Relaxed structures: Ga4P2AsSb

One point defect at a time was put into Ga4P2AsSb: P-on-As antisite; Ga vacancy (next to 3 P and 1 Sb). The perfect cell has 32 atoms. Its lattice was held, and the atoms relaxed.

A neutral P-on-As antisite in Ga4P2AsSb (R3m), 32-atom cell, relaxed in PBE:
{"group": "R3m", "cell": {"a": 8.123, "c": 39.892}, "sites": [["As", "9b", 0.0002, 0.5001, 0], ["Ga", "3a", 0, 0, 0.1933], ["Ga", "3a", 0, 0, 0.4315], ["Ga", "3a", 0, 0, 0.6872], ["Ga", "3a", 0, 0, 0.9393], ["Ga", "9b", 0, 0.5, 0.4321], ["Ga", "9b", 0.0072, 0.5036, 0.6869], ["Ga", "9b", 0.1668, 0.3337, 0.2711], ["Ga", "9b", 0.1669, 0.3338, 0.5268], ["P", "3a", 0, 0, 0], ["P", "3a", 0, 0, 0.2528], ["P", "3a", 0, 0, 0.7473], ["P", "9b", 0.0015, 0.5007, 0.747], ["P", "9b", 0.1672, 0.3343, 0.5864], ["Sb", "3a", 0, 0, 0.4994], ["Sb", "9b", 0, 0.5, 0.4995]]}

A neutral Ga vacancy (next to 3 P and 1 Sb) in Ga4P2AsSb (R3m), 32-atom cell, spin-polarized, relaxed in PBE:
{"group": "R3m", "cell": {"a": 8.123, "c": 39.892}, "sites": [["As", "3a", 0, 0, 0.5], ["As", "9b", 0.001, 0.5005, 0.501], ["Ga", "3a", 0, 0, 0.1884], ["Ga", "3a", 0, 0, 0.4376], ["Ga", "3a", 0, 0, 0.694], ["Ga", "9b", 0.001, 0.5005, 0.1899], ["Ga", "9b", 0.0251, 0.5126, 0.6935], ["Ga", "9b", 0.1668, 0.3337, 0.7723], ["Ga", "9b", 0.1719, 0.3437, 0.2629], ["P", "3a", 0, 0, 0.2482], ["P", "3a", 0, 0, 0.7533], ["P", "9b", 0.0026, 0.5013, 0.7527], ["P", "9b", 0.1712, 0.3424, 0.5822], ["Sb", "3a", 0, 0, 0.9871], ["Sb", "9b", 0.0053, 0.5027, 0.9985]]}
